Monoclinic Mg4GeSe3S2 from first principles

This crystal was modelled from Ca4GeS5 (I4) by replacing Ca by Mg, then replacing 60% of the S by Se in an ordered pattern.

Method
Structure relaxed by PBEsol in our DFT code. Relaxed separately: the hybrid HSE06 (our DFT code) and the machine-learned potential PET-OMAD-S.

Computing times, on virtual CPUs of a shared AMD EPYC server
Method | k-points | One run
PBEsol (our DFT code) | 6×6×6 | 98 s on 1 CPU
r2SCAN (our DFT code) | 6×6×6 | 87 s on 1 CPU
TASK (VASP) | 6×6×6 | not given
HSE06 (our DFT code) | 3×3×3 | 87 s on 1 CPU
HISS (our DFT code) | 3×3×3 | 89 s on 1 CPU
PET-OMAD-S | n/a | under 1 s on 1 CPU
One run is the wall time to compute the 10-atom cell from scratch, at fixed geometry with those k-points, plus any analysis of its bands, orbitals and charges, which differs between methods. Semilocal runs correct the energies, forces and stresses of HSE06 (our DFT code) and HISS (our DFT code) for a coarse k-mesh, and a single run's time leaves them out.

The formation energy's elemental references include the S8 molecule. The HSE06 k-mesh is coarse, which can put its gap about 0.05 eV off.

Structure
The crystal is monoclinic (Cm). Its primitive cell in extended XYZ format, in Å:
10
Lattice="-4.2451 4.2448 2.7052 4.2451 -4.2448 2.7052 4.2503 4.25 -2.7052" pbc="T T T"
Se 0.017 8.469 -0.005
Se 2.572 0.878 2.7
Se -0.866 2.583 2.7
S 5.122 1.652 -0.005
S 1.646 3.387 -0.005
Mg 2.596 0.987 -0.005
Mg 0.902 5.862 -0.005
Mg 1.676 3.45 2.7
Mg 3.369 -1.71 2.7
Ge 4.221 4.188 -0.005

Properties
Property | PBEsol | HSE06 | PET-OMAD-S
Band gap (eV) | 1.08 | 1.51 | n/a
Formation energy (eV/atom) | −1.112 | −1.184 | −1.118
Volume per atom (Å³) | 19.52 | 19.77 | 19.45
Bulk modulus (GPa) | 69 | n/a | 67
Harmonic-mean electron mass (m_e) | n/a | 0.140 | n/a

In PBEsol the gap is indirect; the valence edge is mainly Se p and Ge s; the conduction edge is mainly Ge p.

Stability
At 0 K, PBEsol finds no imaginary vibration at the zone centre, though r2SCAN in our DFT code finds it unstable, with imaginary vibration at the zone centre (down to 52i cm⁻¹). Its PBEsol energy of mixing from Mg4GeS5 and Mg4GeSe5 in the I4 structure is +9 meV/atom.